Sr4Mg4SiGe3 (Pm)

This crystal was modelled from SrMgSi (Pnma) by replacing 75% of the Si by Ge in an ordered pattern.

r2SCAN: meta-GGA DFT (our DFT code), gave the structure
HSE06: hybrid DFT (our DFT code), relaxed for itself
PBEsol: plane-wave DFT (our DFT code), relaxed for itself

Computing times, on virtual CPUs of a shared AMD EPYC server
Method | k-points | One run
r2SCAN (our DFT code) | 3×5×3 | 67 s on 1 CPU
PBEsol (our DFT code) | 3×5×3 | 36 s on 1 CPU
mBJ (VASP) | 3×5×3 | not given
revM06 (VASP) | 2×3×2 | not given
HSE06 (our DFT code) | 2×4×2 | 2.7 min on 1 CPU
One run is the wall time to compute the 12-atom cell from scratch, at fixed geometry with those k-points, plus any analysis of its bands, orbitals and charges, which differs between methods. Semilocal runs correct the energies, forces and stresses of HSE06 (our DFT code) for a coarse k-mesh, and a single run's time leaves them out.

The HSE06 k-mesh is coarse, which can put its gap about 0.05 eV off. A review of the runs doubts the band gap from mBJ (VASP), as the run may have ended in a false, metastable or unconverged electronic or spin state.

data_Sr4Mg4SiGe3
_symmetry_space_group_name_H-M 'Pm'
_symmetry_Int_Tables_number 6
_cell_length_a 7.834
_cell_length_b 4.611
_cell_length_c 8.521
_cell_angle_alpha 90
_cell_angle_beta 90.12
_cell_angle_gamma 90
loop_
_atom_site_label
_atom_site_fract_x
_atom_site_fract_y
_atom_site_fract_z
Mg1 0.6424 0.5 0.9376
Mg2 0.3591 0 0.0641
Mg3 0.8571 0 0.4344
Mg4 0.1421 0.5 0.564
Ge1 0.7812 0.5 0.6084
Ge2 0.219 0 0.3913
Si1 0.7177 0 0.1084
Ge3 0.281 0.5 0.8916
Sr1 0.5149 0.5 0.316
Sr2 0.4854 0 0.6845
Sr3 0.9847 0 0.816
Sr4 0.0152 0.5 0.1837

Band gap (eV): r2SCAN gives 0.28, HSE06 gives 0.37, PBEsol gives 0.00
Formation energy (eV/atom): r2SCAN gives −0.588, HSE06 gives −0.548, PBEsol gives −0.533
Volume per atom (Å³): r2SCAN gives 25.65, HSE06 gives 25.71, PBEsol gives 25.00
Bulk modulus (GPa): PBEsol gives 45
Harmonic-mean electron mass (m_e): HSE06 gives 0.359

The r2SCAN gap is so narrow that the bands may be crossed or inverted. revM06 typically makes a semiconductor's gap 1.3 eV too wide. The hybrid revM06 in the program VASP disagrees on the band gap, giving 1.50 eV.

At 0 K, r2SCAN finds no imaginary vibration at the zone centre.